Relaxed structures: WCo3

In WCo3, one Co atom in 18 was replaced by Li or Si. All runs used one cell of 24 atoms, in which the atoms and the lattice relaxed.

Li substituting for Co in WCo3 (P63/mmc), 1 in 18, spin-polarized, relaxed in r2SCAN:
24
Lattice="2.5368 -4.363 -4.0915 -5.0767 0 -4.0933 2.5368 4.363 -4.0915" pbc="T T T"
Co -0.012 -1.416 -9.211
Co -1.235 0.721 -9.22
Co 1.218 0.717 -9.215
Co -2.54 -2.943 -7.162
W 0.003 -2.94 -7.176
Co -1.238 -0.736 -7.171
Co 1.237 -0.74 -7.173
Co 3.842 -0.726 -7.163
W -2.54 1.42 -7.162
Co 0.002 1.402 -7.152
Co -1.308 3.638 -7.159
W 2.531 1.423 -7.146
Co 1.316 -3.646 -5.107
W -2.559 -1.438 -5.118
W 2.557 -1.438 -5.113
Li -0.001 -1.316 -5.115
Co -3.844 0.721 -5.104
Co -1.254 0.74 -5.114
Co 1.252 0.74 -5.116
W -0.001 2.939 -5.115
Co 2.547 2.948 -5.111
Co -1.24 -0.74 -3.058
Co 1.235 -0.736 -3.059
Co -0.005 1.402 -3.078

Li substituting for Co in WCo3 (P63/mmc), 1 in 18, spin-polarized, relaxed in PBEsol:
24
Lattice="2.5301 -4.3589 -4.0466 -5.0588 0 -4.0458 2.5301 4.3589 -4.0466" pbc="T T T"
Co -0.013 -1.412 -9.101
Co -1.22 0.711 -9.114
Co 1.217 0.718 -9.114
Co -2.529 -2.939 -7.081
W 0.005 -2.928 -7.103
Co -1.232 -0.73 -7.087
Co 1.229 -0.728 -7.093
Co 3.838 -0.709 -7.089
W -2.529 1.438 -7.081
Co 0.007 1.391 -7.069
W 2.527 1.431 -7.059
Co -1.307 3.65 -7.074
W -2.549 -1.444 -5.052
W 2.55 -1.444 -5.063
Li 0.001 -1.323 -5.058
Co -1.242 0.722 -5.058
Co 1.243 0.722 -5.058
W 0.001 2.922 -5.058
Co 2.544 2.947 -5.061
Co 1.314 -3.641 -5.049
Co -3.838 0.711 -5.048
Co -1.228 -0.728 -3.023
Co 1.233 -0.73 -3.029
Co -0.005 1.391 -3.047

Si substituting for Co in WCo3 (P63/mmc), 1 in 18, spin-polarized, relaxed in r2SCAN:
24
Lattice="2.542 -4.36 -4.1217 -5.0864 0 -4.1232 2.542 4.36 -4.1217" pbc="T T T"
Co 0.005 -1.41 -9.268
Co -1.242 0.718 -9.27
Co 1.241 0.744 -9.269
W -0.004 -2.952 -7.251
Co -2.544 -2.952 -7.214
Co 1.239 -0.751 -7.2
Co -1.244 -0.748 -7.199
Co 3.845 -0.73 -7.219
W -2.544 1.433 -7.214
Co -0.002 1.405 -7.205
W 2.544 1.408 -7.176
Co -1.305 3.63 -7.208
Co 1.299 -3.616 -5.159
W -2.606 -1.458 -5.15
W 2.604 -1.458 -5.155
Si -0.001 -1.259 -5.153
Co -3.846 0.718 -5.159
Co -1.263 0.745 -5.156
W -0.001 2.933 -5.153
Co 2.535 2.95 -5.159
Co 1.261 0.745 -5.149
Co -1.241 -0.751 -3.105
Co 1.242 -0.748 -3.107
Co 0 1.405 -3.101

Si substituting for Co in WCo3 (P63/mmc), 1 in 18, spin-polarized, relaxed in PBEsol:
24
Lattice="2.5401 -4.3618 -4.0537 -5.0768 0 -4.0516 2.5401 4.3618 -4.0537" pbc="T T T"
Co 0.011 -1.407 -9.107
Co -1.222 0.699 -9.105
Co 1.24 0.745 -9.111
W -0.005 -2.952 -7.144
Co -2.537 -2.948 -7.092
Co -1.237 -0.743 -7.072
Co 1.236 -0.74 -7.078
Co 3.854 -0.707 -7.102
Co 0.002 1.402 -7.084
W -2.537 1.451 -7.092
Co -1.311 3.654 -7.084
W 2.548 1.409 -7.043
Co 1.303 -3.617 -5.075
W -2.611 -1.468 -5.056
W 2.614 -1.468 -5.076
Si 0.001 -1.265 -5.066
Co -3.852 0.699 -5.079
Co -1.246 0.728 -5.069
Co 1.249 0.728 -5.063
W 0.001 2.928 -5.066
Co 2.532 2.955 -5.079
Co -1.233 -0.74 -3.054
Co 1.239 -0.743 -3.06
Co 0.001 1.402 -3.048
